Relaxed structures: CuZn2InS4

The amount of Cd in CuZn2InS4 was varied, by putting it in place of one Zn atom in cells of 64, 40 and 16 atoms. In each cell the atoms and the lattice relaxed.

CuZn2InS4 (I-42m), relaxed in HSE06:
{"group": "I-42m", "cell": {"a": 5.486, "c": 11.024}, "sites": [["Cu", "2a", 0, 0, 0], ["In", "2b", 0, 0, 0.5], ["S", "8i", 0.2394, 0.2394, 0.8715], ["Zn", "4d", 0, 0.5, 0.25]]}

Cd substituting for Zn in CuZn2InS4 (I-42m), 6.25% Cd, relaxed in HSE06:
{"group": "P-4", "cell": {"a": 11.002, "c": 11.048}, "sites": [["Cd", "1a", 0, 0, 0], ["Cu", "4h", 0.0018, 0.2527, 0.2529], ["Cu", "4h", 0.25, 0.5007, 0.7498], ["In", "4h", 0.0004, 0.253, 0.7479], ["In", "4h", 0.2503, 0.5002, 0.2503], ["S", "4h", 0.1203, 0.3701, 0.1217], ["S", "4h", 0.1204, 0.6295, 0.3795], ["S", "4h", 0.1205, 0.1298, 0.3785], ["S", "4h", 0.1274, 0.8613, 0.1295], ["S", "4h", 0.1302, 0.6198, 0.8788], ["S", "4h", 0.1309, 0.382, 0.6199], ["S", "4h", 0.37, 0.6198, 0.6214], ["S", "4h", 0.371, 0.3819, 0.8777], ["Zn", "1b", 0, 0, 0.5], ["Zn", "1c", 0.5, 0.5, 0], ["Zn", "1d", 0.5, 0.5, 0.5], ["Zn", "2g", 0, 0.5, 0.0003], ["Zn", "2g", 0, 0.5, 0.4992], ["Zn", "4h", 0.2501, 0.2504, 0.4997], ["Zn", "4h", 0.2523, 0.253, 0.9998]]}

Cd substituting for Zn in CuZn2InS4 (I-42m), 6.25% Cd, relaxed in PBEsol:
{"group": "P-4", "cell": {"a": 10.869, "c": 10.899}, "sites": [["Cd", "1a", 0, 0, 0], ["Cu", "4h", 0.0019, 0.2533, 0.2533], ["Cu", "4h", 0.25, 0.5007, 0.7497], ["In", "4h", 0.0002, 0.2527, 0.748], ["In", "4h", 0.2503, 0.5003, 0.2504], ["S", "4h", 0.1176, 0.3675, 0.1218], ["S", "4h", 0.1177, 0.1326, 0.3785], ["S", "4h", 0.1177, 0.6318, 0.3799], ["S", "4h", 0.125, 0.858, 0.13], ["S", "4h", 0.133, 0.6171, 0.8787], ["S", "4h", 0.1336, 0.3844, 0.6203], ["S", "4h", 0.3673, 0.6172, 0.6215], ["S", "4h", 0.3683, 0.3846, 0.8776], ["Zn", "1b", 0, 0, 0.5], ["Zn", "1c", 0.5, 0.5, 0], ["Zn", "1d", 0.5, 0.5, 0.5], ["Zn", "2g", 0, 0.5, 0.0002], ["Zn", "2g", 0, 0.5, 0.5], ["Zn", "4h", 0.25, 0.2504, 0.4998], ["Zn", "4h", 0.2524, 0.2531, 0.9999]]}

Cd substituting for Zn in CuZn2InS4 (I-42m), 6.25% Cd, relaxed in r2SCAN:
{"group": "P-4", "cell": {"a": 10.94, "c": 10.981}, "sites": [["Cd", "1a", 0, 0, 0], ["Cu", "4h", 0.002, 0.2532, 0.2532], ["Cu", "4h", 0.25, 0.5007, 0.7497], ["In", "4h", 0.0002, 0.253, 0.7478], ["In", "4h", 0.2503, 0.5003, 0.2504], ["S", "4h", 0.1187, 0.3685, 0.1216], ["S", "4h", 0.1188, 0.6309, 0.38], ["S", "4h", 0.1188, 0.1315, 0.3786], ["S", "4h", 0.1264, 0.8589, 0.1301], ["S", "4h", 0.1319, 0.6181, 0.8789], ["S", "4h", 0.1326, 0.3835, 0.62], ["S", "4h", 0.3684, 0.6182, 0.6213], ["S", "4h", 0.3695, 0.3837, 0.8777], ["Zn", "1b", 0, 0, 0.5], ["Zn", "1c", 0.5, 0.5, 0], ["Zn", "1d", 0.5, 0.5, 0.5], ["Zn", "2g", 0, 0.5, 0.0003], ["Zn", "2g", 0, 0.5, 0.4997], ["Zn", "4h", 0.25, 0.2504, 0.4998], ["Zn", "4h", 0.2524, 0.2533, 0.9998]]}

Cd substituting for Zn in CuZn2InS4 (I-42m), 6.25% Cd, relaxed in r2SCAN+D3(BJ):
{"group": "P-4", "cell": {"a": 10.883, "c": 10.926}, "sites": [["Cd", "1a", 0, 0, 0], ["Cu", "4h", 0.0022, 0.2533, 0.2533], ["Cu", "4h", 0.25, 0.5008, 0.7497], ["In", "4h", 0.0002, 0.253, 0.7478], ["In", "4h", 0.2503, 0.5004, 0.2504], ["S", "4h", 0.1185, 0.3683, 0.1215], ["S", "4h", 0.1186, 0.6311, 0.3801], ["S", "4h", 0.1186, 0.1317, 0.3787], ["S", "4h", 0.1262, 0.8586, 0.1301], ["S", "4h", 0.1321, 0.618, 0.879], ["S", "4h", 0.1328, 0.3837, 0.6199], ["S", "4h", 0.3682, 0.6181, 0.6212], ["S", "4h", 0.3693, 0.3839, 0.8778], ["Zn", "1b", 0, 0, 0.5], ["Zn", "1c", 0.5, 0.5, 0], ["Zn", "1d", 0.5, 0.5, 0.5], ["Zn", "2g", 0, 0.5, 0.0003], ["Zn", "2g", 0, 0.5, 0.4997], ["Zn", "4h", 0.25, 0.2504, 0.4998], ["Zn", "4h", 0.2525, 0.2533, 0.9999]]}

Cd substituting for Zn in CuZn2InS4 (I-42m), 10% Cd, relaxed in HSE06:
{"group": "I-4", "cell": {"a": 12.32, "c": 11.064}, "sites": [["Cd", "2a", 0, 0, 0], ["Cu", "2c", 0, 0.5, 0.25], ["Cu", "8g", 0.1021, 0.2016, 0.7463], ["In", "2d", 0, 0.5, 0.75], ["In", "8g", 0.1014, 0.2021, 0.253], ["S", "8g", 0.0464, 0.8386, 0.8696], ["S", "8g", 0.0482, 0.3559, 0.1223], ["S", "8g", 0.0496, 0.3444, 0.6201], ["S", "8g", 0.0558, 0.8518, 0.379], ["S", "8g", 0.2427, 0.2455, 0.8802], ["Zn", "2b", 0, 0, 0.5], ["Zn", "8g", 0.0995, 0.6973, 0.9993], ["Zn", "8g", 0.1019, 0.7, 0.4994]]}

Cd substituting for Zn in CuZn2InS4 (I-42m), 10% Cd, relaxed in PBEsol:
{"group": "I-4", "cell": {"a": 12.171, "c": 10.916}, "sites": [["Cd", "2a", 0, 0, 0], ["Cu", "2c", 0, 0.5, 0.25], ["Cu", "8g", 0.1024, 0.2021, 0.7459], ["In", "2d", 0, 0.5, 0.75], ["In", "8g", 0.1012, 0.202, 0.2531], ["S", "8g", 0.0432, 0.8369, 0.8691], ["S", "8g", 0.0473, 0.3592, 0.1226], ["S", "8g", 0.0507, 0.3414, 0.6197], ["S", "8g", 0.0592, 0.8529, 0.3789], ["S", "8g", 0.2394, 0.2444, 0.88], ["Zn", "2b", 0, 0, 0.5], ["Zn", "8g", 0.0993, 0.6973, 0.9997], ["Zn", "8g", 0.102, 0.7001, 0.4994]]}

Cd substituting for Zn in CuZn2InS4 (I-42m), 10% Cd, relaxed in r2SCAN:
{"group": "I-4", "cell": {"a": 12.251, "c": 10.998}, "sites": [["Cd", "2a", 0, 0, 0], ["Cu", "2c", 0, 0.5, 0.25], ["Cu", "8g", 0.1024, 0.202, 0.7459], ["In", "2d", 0, 0.5, 0.75], ["In", "8g", 0.1013, 0.2022, 0.2532], ["S", "8g", 0.0446, 0.8371, 0.869], ["S", "8g", 0.0476, 0.3579, 0.1223], ["S", "8g", 0.0501, 0.3426, 0.6197], ["S", "8g", 0.0579, 0.8525, 0.3791], ["S", "8g", 0.2406, 0.2447, 0.8803], ["Zn", "2b", 0, 0, 0.5], ["Zn", "8g", 0.0994, 0.6972, 0.9995], ["Zn", "8g", 0.1021, 0.7001, 0.4994]]}

Cd substituting for Zn in CuZn2InS4 (I-42m), 10% Cd, relaxed in r2SCAN+D3(BJ):
{"group": "I-4", "cell": {"a": 12.187, "c": 10.943}, "sites": [["Cd", "2a", 0, 0, 0], ["Cu", "2c", 0, 0.5, 0.25], ["Cu", "8g", 0.1026, 0.2021, 0.7458], ["In", "2d", 0, 0.5, 0.75], ["In", "8g", 0.1013, 0.2022, 0.2533], ["S", "8g", 0.0444, 0.837, 0.8689], ["S", "8g", 0.0476, 0.3581, 0.1223], ["S", "8g", 0.0502, 0.3424, 0.6195], ["S", "8g", 0.0582, 0.8526, 0.3792], ["S", "8g", 0.2404, 0.2445, 0.8804], ["Zn", "2b", 0, 0, 0.5], ["Zn", "8g", 0.0993, 0.6972, 0.9995], ["Zn", "8g", 0.1022, 0.7001, 0.4994]]}

Cd substituting for Zn in CuZn2InS4 (I-42m), 25% Cd, relaxed in HSE06:
16
Lattice="-2.775 2.7738 -5.5562 2.775 -2.7738 -5.5562 -5.5527 -5.5504 0" pbc="T T T"
Zn -5.552 -2.776 -8.325
S -1.437 -1.453 -7.012
S -4.181 -4.039 -6.886
Cu -2.719 -2.774 -5.557
Cu 2.717 -2.775 -5.557
In -5.516 0.023 -5.556
In -0.035 -0.024 -5.556
S -4.015 -1.379 -4.2
S -1.536 1.378 -4.2
S -1.433 -4.119 -4.125
S 1.431 -1.43 -4.125
Cd -5.552 -2.776 -2.778
Zn -0.001 -2.774 -2.783
Zn -2.776 -0.001 -2.783
S -1.339 -1.322 -1.456
S -4.149 -4.287 -1.33

Cd substituting for Zn in CuZn2InS4 (I-42m), 25% Cd, relaxed in PBEsol:
16
Lattice="-2.7413 2.7401 -5.4834 2.7413 -2.7401 -5.4834 -5.4854 -5.4831 0" pbc="T T T"
Zn -5.485 -2.742 -8.218
S -1.447 -1.464 -6.921
S -4.1 -3.953 -6.789
Cu -2.678 -2.736 -5.485
Cu 2.676 -2.746 -5.485
In -5.453 0.022 -5.483
In -0.031 -0.024 -5.483
S -3.933 -1.387 -4.151
S -1.551 1.386 -4.151
S -1.448 -4.037 -4.071
S 1.446 -1.445 -4.071
Cd -5.485 -2.742 -2.742
Zn -0.001 -2.741 -2.746
Zn -2.742 -0.001 -2.744
S -1.296 -1.278 -1.438
S -4.128 -4.272 -1.306

Cd substituting for Zn in CuZn2InS4 (I-42m), 25% Cd, relaxed in r2SCAN:
16
Lattice="-2.7607 2.7595 -5.5235 2.7607 -2.7595 -5.5235 -5.5248 -5.5224 0" pbc="T T T"
Zn -5.524 -2.762 -8.274
S -1.446 -1.465 -6.974
S -4.144 -3.994 -6.838
Cu -2.697 -2.759 -5.525
Cu 2.695 -2.762 -5.525
In -5.489 0.025 -5.523
In -0.034 -0.027 -5.523
S -3.97 -1.384 -4.182
S -1.553 1.382 -4.182
S -4.081 -6.964 -4.098
S -1.446 -4.079 -4.098
Cd -5.524 -2.762 -2.765
Zn -0.001 -2.76 -2.766
Zn -2.762 -0.001 -2.767
S -1.316 -1.296 -1.451
S -4.143 -4.29 -1.314

Cd substituting for Zn in CuZn2InS4 (I-42m), 25% Cd, relaxed in r2SCAN+D3(BJ):
16
Lattice="-2.7462 2.7448 -5.4958 2.7462 -2.7448 -5.4958 -5.496 -5.4932 0" pbc="T T T"
Zn -5.495 -2.747 -8.234
S -1.441 -1.459 -6.941
S -4.121 -3.97 -6.803
Cu -2.679 -2.747 -5.498
Cu 2.677 -2.745 -5.498
In -5.46 0.025 -5.496
In -0.034 -0.027 -5.496
S -3.946 -1.379 -4.162
S -1.549 1.378 -4.162
S -4.058 -6.928 -4.075
S -1.439 -4.056 -4.075
Cd -5.495 -2.747 -2.752
Zn -0.001 -2.746 -2.751
Zn -2.747 -0.001 -2.752
S -1.307 -1.287 -1.445
S -4.123 -4.269 -1.308
